Relaxed structures: In2ScN3

One point defect at a time was put into In2ScN3: N vacancy (site 1 of 3); Sc vacancy; In vacancy (site 1 of 2). The perfect cell has 24 atoms. Its lattice was held, and the atoms relaxed.

A neutral N vacancy (site 1 of 3) in In2ScN3 (Cmc21), 24-atom cell, spin-polarized, relaxed in PBE:
23
Lattice="-3.5698 0 5.661 -3.5698 0 -5.661 -1.7849 -9.2156 0" pbc="T T T"
N -5.359 -8.306 -3.552
N -3.555 -5.143 -3.457
Sc -3.607 -1.056 -2.884
In -3.565 -7.228 -2.817
In -5.352 -4.086 -2.812
N -3.554 -0.954 -0.808
N -7.134 -7.232 -0.622
N -3.572 -7.233 -0.612
N -1.783 -4.103 -0.621
N -5.356 -4.028 -0.633
In -1.785 -2.015 -0.07
Sc -5.357 -8.206 -0.027
Sc -1.779 -8.198 -0.024
In -7.123 -5.132 0.013
In -3.585 -5.129 0.01
In -5.356 -1.944 0.123
N -5.346 -8.308 2.109
N -3.586 -5.126 2.2
N -1.787 -1.974 2.152
In -3.573 -7.209 2.836
In -5.36 -3.986 2.834
Sc -3.538 -1.053 2.777
N -3.587 -0.949 4.855

A neutral Sc vacancy in In2ScN3 (Cmc21), 24-atom cell, spin-polarized, relaxed in PBE:
23
Lattice="-3.5698 0 5.661 -3.5698 0 -5.661 -1.7849 -9.2156 0" pbc="T T T"
N -5.364 -8.195 -3.565
N -5.124 -2.124 -3.569
N -3.558 -5.178 -3.485
Sc -3.585 -0.967 -2.85
In -3.59 -7.226 -2.791
In -5.344 -4.101 -2.844
N -5.347 -4.096 -0.676
N -1.781 -4.107 -0.672
N -3.574 -0.958 -0.737
N -7.126 -7.218 -0.628
N -3.586 -7.23 -0.622
Sc -5.359 -8.2 -0.036
Sc -1.784 -8.125 0.005
In -7.127 -5.127 0.002
In -3.571 -5.141 -0.014
In -5.321 -2.021 -0.032
In -1.824 -2.026 -0.039
N -5.353 -8.002 2.048
N -5.608 -2.133 2.097
N -3.558 -5.132 2.162
In -5.345 -4.112 2.821
In -3.552 -7.187 2.863
N -3.573 -0.949 5.258

A neutral In vacancy (site 1 of 2) in In2ScN3 (Cmc21), 24-atom cell, spin-polarized, relaxed in PBE:
23
Lattice="-3.5698 0 5.661 -3.5698 0 -5.661 -1.7849 -9.2156 0" pbc="T T T"
N -5.353 -8.223 -3.583
N -3.559 -5.123 -3.462
N -5.358 -1.998 -3.236
Sc -3.545 -1.002 -2.894
In -3.568 -7.206 -2.84
In -5.362 -4.103 -2.844
N -3.763 -0.865 -0.833
N -3.588 -7.251 -0.653
N -1.793 -4.348 -0.708
N -5.348 -4.1 -0.654
N -7.131 -7.183 -0.63
Sc -5.376 -8.182 -0.03
Sc -1.77 -8.146 -0.031
In -3.62 -5.183 0.025
In -7.095 -5.129 0.038
In -5.335 -2.046 0.004
N -5.36 -8.244 2.089
N -3.585 -5.143 2.19
N -5.345 -1.993 2.194
In -3.574 -7.228 2.837
In -5.352 -4.039 2.833
Sc -3.592 -1.007 2.816
N -3.368 -0.852 4.882
